Orthorhombic Ta2NbHfN4 from first principles

Ta2NbHfN4 was built from Ta2NbVN4 (Pmm2; itself made from NbN by substitution) by replacing V by Hf.

The geometry is from r2SCAN (our DFT code, 500 eV cutoff) under symmetry constraints. Values from the hybrid HSE06 (our DFT code) and PBEsol (our DFT code) follow a separate relaxation.

Computing times, on virtual CPUs of a shared AMD EPYC server
Method | k-points | One run
r2SCAN (our DFT code) | 13×7×8 | 1.9 min on 1 CPU
PBEsol (our DFT code) | 13×7×8 | 57 s on 1 CPU
TM (VASP) | 13×7×8 | not given
r2SCAN+SOC (our DFT code) | 13×7×8 | 2.5 min on 8 CPUs
HSE06 (our DFT code) | 11×6×7 | 62 s on 6 CPUs
HSEsol (our DFT code) | 11×6×7 | 64 s on 6 CPUs
PBEsol+DMFT (w2dynamics) | 12×8×6 | not given
One run is the wall time to compute the 8-atom cell from scratch, at fixed geometry with those k-points, plus any analysis of its bands, orbitals and charges, which differs between methods. DMFT's k-points and times are for primitive cells, which can have fewer atoms, and one run covers its bands and all the iterations of its loop.

The resistivity is only the part that phonons cause in a perfect, ordered crystal, by the Boltzmann equation with harmonic phonons and no thermal expansion. In tests, half of 74 compounds measured 1.1 to 2 times r2SCAN's value, or 1.2 to 2.1 times PBEsol's, in part from their defects. A quarter measured more, carbides often several times as much, and a few about a third less than was computed. Spin-orbit coupling is left out, and can matter with Hf or Ta: in tests with Ta, W, Re, Ir and Pt, leaving it out put the resistivity 4 to 36% low. The mean over directions is the inverse of the mean conductivity, and is near a polycrystal's value. HSE06 tends to make a metal's bands too wide and its moments too large, so a GGA is often nearer to measurement.

The crystal is orthorhombic (Pmm2). Its primitive cell in POSCAR format:
Ta2NbHfN4
1.0
2.9711 0 0
0 5.7767 0
0 0 5.1517
N Hf Nb Ta
4 1 1 2
Direct
0 0.744 0.6674
0 0.256 0.6674
0.5 0.7411 0.1659
0.5 0.2589 0.1659
0 0 0.3334
0.5 0 0.8323
0.5 0.5 0.8361
0 0.5 0.3316

At 0 K, r2SCAN finds no imaginary vibration in a supercell of 160 atoms.

Property | r2SCAN | HSE06 | PBEsol
Formation energy (eV/atom) | −1.363 | −1.281 | −1.366
Volume per atom (Å³) | 11.05 | 10.95 | 10.88
Resistivity from phonons at 300 K (mean over directions), in μΩ cm | 31.6 | n/a | 25.1
Bulk modulus (GPa) | n/a | n/a | 323

It has no band gap in r2SCAN. It has none in HSE06 or HSEsol either. Dynamical mean-field theory (PBEsol+DMFT in w2dynamics; U = 3.1 eV and J = 0.48 eV on Nb d; a static U of 6 eV on N p) describes the paramagnet at 600 K. Such results depend on U and J, and some true Mott insulators stay metals. The paramagnet is a Fermi liquid. It has a mass enhancement of 1.0 and no large unscreened d moment.